Relaxed structures: PtSn

The outermost plane of Sn on both faces of a (10-10) film of PtSn was replaced by Ge, In or Pb. The film has 8 atoms in its cell. They relaxed, at the in-plane lattice that an earlier step gave it.

A (10-10) film of PtSn, about 7 Å thick, relaxed in PBEsol (GPAW):
8
Lattice="4.1239 0 0 0 5.4405 0 0 0 18.9532" pbc="T T F"
Sn 0 1.36 6.712
Pt 2.062 0.003 7.811
Pt 2.062 2.718 7.811
Sn 0 4.08 8.815
Sn 2.062 1.36 10.138
Pt 0 2.723 11.143
Pt 0 5.438 11.143
Sn 2.062 4.08 12.241

A (10-10) film of PtSn, about 7 Å thick, relaxed in optB88-vdW (SIESTA):
8
Lattice="4.1239 0 0 0 5.4405 0 0 0 18.9532" pbc="T T F"
Sn 0 1.36 6.417
Pt 2.062 2.726 7.704
Pt 2.062 5.435 7.704
Sn 0 4.08 8.86
Sn 2.062 1.36 10.093
Pt 0 0.006 11.249
Pt 0 2.714 11.249
Sn 2.062 4.08 12.536

A (10-10) film of PtSn, about 7 Å thick, with Ge for the outermost Sn, relaxed in PBEsol (GPAW):
8
Lattice="4.1239 0 0 0 5.4405 0 0 0 18.5566" pbc="T T F"
Ge 0 1.36 6.923
Pt 2.062 0.025 7.572
Pt 2.062 2.696 7.572
Sn 0 4.08 8.591
Sn 2.062 1.36 9.966
Pt 0 2.745 10.985
Pt 0 5.416 10.985
Ge 2.062 4.08 11.634

A (10-10) film of PtSn, about 7 Å thick, with Ge for the outermost Sn, relaxed in optB88-vdW (SIESTA):
8
Lattice="4.1239 0 0 0 5.4405 0 0 0 18.5566" pbc="T T F"
Ge 0 1.36 6.613
Pt 2.062 0.014 7.493
Pt 2.062 2.706 7.493
Sn 0 4.08 8.64
Sn 2.062 1.36 9.917
Pt 0 2.734 11.063
Pt 0 5.427 11.063
Ge 2.062 4.08 11.944

A (10-10) film of PtSn, about 7 Å thick, with In for the outermost Sn, relaxed in PBEsol (GPAW):
8
Lattice="4.1239 0 0 0 5.4405 0 0 0 18.5566" pbc="T T F"
In 0 1.36 6.578
Pt 2.062 2.735 7.591
Pt 2.062 5.426 7.591
Sn 0 4.08 8.637
Sn 2.062 1.36 9.92
Pt 0 0.014 10.965
Pt 0 2.706 10.965
In 2.062 4.08 11.979

A (10-10) film of PtSn, about 7 Å thick, with In for the outermost Sn, relaxed in optB88-vdW (SIESTA):
8
Lattice="4.1239 0 0 0 5.4405 0 0 0 18.5566" pbc="T T F"
In 0 1.36 6.211
Pt 2.062 2.729 7.495
Pt 2.062 5.431 7.495
Sn 0 4.08 8.675
Sn 2.062 1.36 9.882
Pt 0 0.009 11.062
Pt 0 2.711 11.062
In 2.062 4.08 12.346

A (10-10) film of PtSn, about 7 Å thick, with Pb for the outermost Sn, relaxed in PBEsol (GPAW):
8
Lattice="4.1239 0 0 0 5.4405 0 0 0 18.5566" pbc="T T F"
Pb 0 1.36 6.317
Pt 2.062 0.009 7.657
Pt 2.062 2.711 7.657
Sn 0 4.08 8.577
Sn 2.062 1.36 9.98
Pt 0 2.729 10.9
Pt 0 5.431 10.9
Pb 2.062 4.08 12.24

A (10-10) film of PtSn, about 7 Å thick, with Pb for the outermost Sn, relaxed in optB88-vdW (SIESTA):
8
Lattice="4.1239 0 0 0 5.4405 0 0 0 18.5566" pbc="T T F"
Pb 0 1.36 5.98
Pt 2.062 2.73 7.509
Pt 2.062 5.431 7.509
Sn 0 4.08 8.665
Sn 2.062 1.36 9.892
Pt 0 0.009 11.048
Pt 0 2.711 11.048
Pb 2.062 4.08 12.576
